Relaxed structures: ScRuP

Biaxial strain was applied to ScRuP in the (0001) plane. Positive strain is tensile. Indices refer to the conventional cell of the ordered crystal (P-62m). The atoms and the rest of the lattice relaxed, so that the only stress is the imposed one.

ScRuP (P-62m), -2% biaxial strain in the (0001) plane, relaxed in PBE (VASP):
{"group": "P-62m", "cell": {"a": 6.429, "c": 3.694}, "sites": [["P", "1b", 0, 0, 0.5], ["P", "2c", "1/3", "2/3", 0], ["Ru", "3f", 0, 0.2449, 0], ["Sc", "3g", 0, 0.5863, 0.5]]}

ScRuP (P-62m), -1% biaxial strain in the (0001) plane, relaxed in PBE (VASP):
{"group": "P-62m", "cell": {"a": 6.495, "c": 3.663}, "sites": [["P", "1b", 0, 0, 0.5], ["P", "2c", "1/3", "2/3", 0], ["Ru", "3f", 0, 0.2442, 0], ["Sc", "3g", 0, 0.5878, 0.5]]}

ScRuP (P-62m), +1% biaxial strain in the (0001) plane, relaxed in PBE (VASP):
{"group": "P-62m", "cell": {"a": 6.626, "c": 3.606}, "sites": [["P", "1b", 0, 0, 0.5], ["P", "2c", "1/3", "2/3", 0], ["Ru", "3f", 0, 0.2426, 0], ["Sc", "3g", 0, 0.5906, 0.5]]}

ScRuP (P-62m), +2% biaxial strain in the (0001) plane, relaxed in PBE (VASP):
{"group": "P-62m", "cell": {"a": 6.692, "c": 3.583}, "sites": [["P", "1b", 0, 0, 0.5], ["P", "2c", "1/3", "2/3", 0], ["Ru", "3f", 0, 0.2418, 0], ["Sc", "3g", 0, 0.5918, 0.5]]}

ScRuP (P-62m), +2% biaxial strain in the (0001) plane, other dimensions held, relaxed in PBE (VASP):
{"group": "P-62m", "cell": {"a": 6.692, "c": 3.633}, "sites": [["P", "1b", 0, 0, 0.5], ["P", "2c", "1/3", "2/3", 0], ["Ru", "3f", 0, 0.2416, 0], ["Sc", "3g", 0, 0.5913, 0.5]]}
